Relaxed structures: BAlAsSb

One point defect at a time was put into BAlAsSb: B vacancy; As vacancy; Sb-on-As antisite. The perfect cell has 32 atoms. Its lattice was held, and the atoms relaxed.

A neutral B vacancy in BAlAsSb (Pmm2), 32-atom cell, relaxed in PBEsol (VASP):
{"group": "Fmm2", "cell": {"a": 15.124, "b": 15.385, "c": 11.337}, "sites": [["Al", "16e", 0.112, 0.1247, 0.2599], ["Al", "16e", 0.1304, 0.1237, 0.768], ["As", "8d", 0.1179, 0, 0.3943], ["As", "8d", 0.1403, 0, 0.896], ["As", "16e", 0.1244, 0.2478, 0.3935], ["B", "4a", 0, 0, 0.497], ["B", "8b", 0.25, 0.25, 0.4911], ["B", "8c", 0, 0.248, 0.4969], ["B", "8d", 0.2408, 0, 0.4893], ["Sb", "8c", 0, 0.1138, 0.0776], ["Sb", "8c", 0, 0.1239, 0.6106], ["Sb", "16e", 0.2464, 0.1254, 0.1035]]}

A neutral As vacancy in BAlAsSb (Pmm2), 32-atom cell, relaxed in PBEsol (VASP):
31
Lattice="0 7.5618 5.6683 0 -7.5618 5.6683 7.6925 0 5.6683" pbc="T T T"
Al 1.975 -1.553 2.722
Sb 1.991 -3.56 4.437
Sb 5.817 0.029 4.587
Sb 1.96 0.401 4.609
Sb 1.96 3.39 4.609
B 3.856 -3.78 5.779
B 0.131 -3.671 5.775
B 0.131 7.462 5.775
B 0.038 0.085 5.895
B 3.895 0.062 5.886
B 0.038 3.706 5.895
B 3.895 3.729 5.886
Al 0.441 -5.666 6.735
As 3.43 -5.666 6.901
As 0.063 -1.863 6.921
As 3.889 -1.913 6.931
As 0.063 5.654 6.921
As 4.013 1.896 7.093
Al 5.464 -5.666 8.38
Al 1.975 -2.217 8.391
Al 5.821 -1.868 8.425
Al 6.182 1.896 8.391
Al 1.956 1.896 8.484
Sb 1.991 -0.21 10.106
Sb 5.817 -3.799 10.255
Sb 5.822 0.055 10.258
Sb 5.822 3.736 10.258
B 3.856 0.01 11.447
As 3.889 -1.857 12.6
As 7.596 1.896 12.752
Al 5.821 -1.902 14.093

A neutral Sb-on-As antisite in BAlAsSb (Pmm2), 32-atom cell, relaxed in PBEsol (VASP):
{"group": "Fmm2", "cell": {"a": 15.124, "b": 15.385, "c": 11.337}, "sites": [["Al", "8c", 0, 0.1239, 0.1351], ["Al", "8c", 0, 0.1349, 0.6293], ["Al", "16e", 0.2493, 0.125, 0.6374], ["As", "4a", 0, 0, 0.2669], ["As", "8b", 0.25, 0.25, 0.267], ["As", "8c", 0, 0.2468, 0.2691], ["As", "8d", 0.2465, 0, 0.2689], ["B", "8d", 0.1227, 0, 0.3665], ["B", "8d", 0.1334, 0, 0.8724], ["B", "16e", 0.1265, 0.2497, 0.3666], ["Sb", "4a", 0, 0, 0.7647], ["Sb", "16e", 0.1261, 0.1253, 0.478], ["Sb", "16e", 0.1266, 0.1261, 0.9809]]}
